Relaxed structures: AgSb3

In AgSb3, every Sb atom was replaced by P or As. Each began in the structure of AgSb3, and the atoms and the lattice relaxed within its symmetry.

AgAs3 (Pm-3m), unstable to distortion according to a learned potential, relaxed in PBE (VASP):
{"group": "Pm-3m", "cell": {"a": 4.269}, "sites": [["Ag", "1a", 0, 0, 0], ["As", "3c", 0, 0.5, 0.5]]}
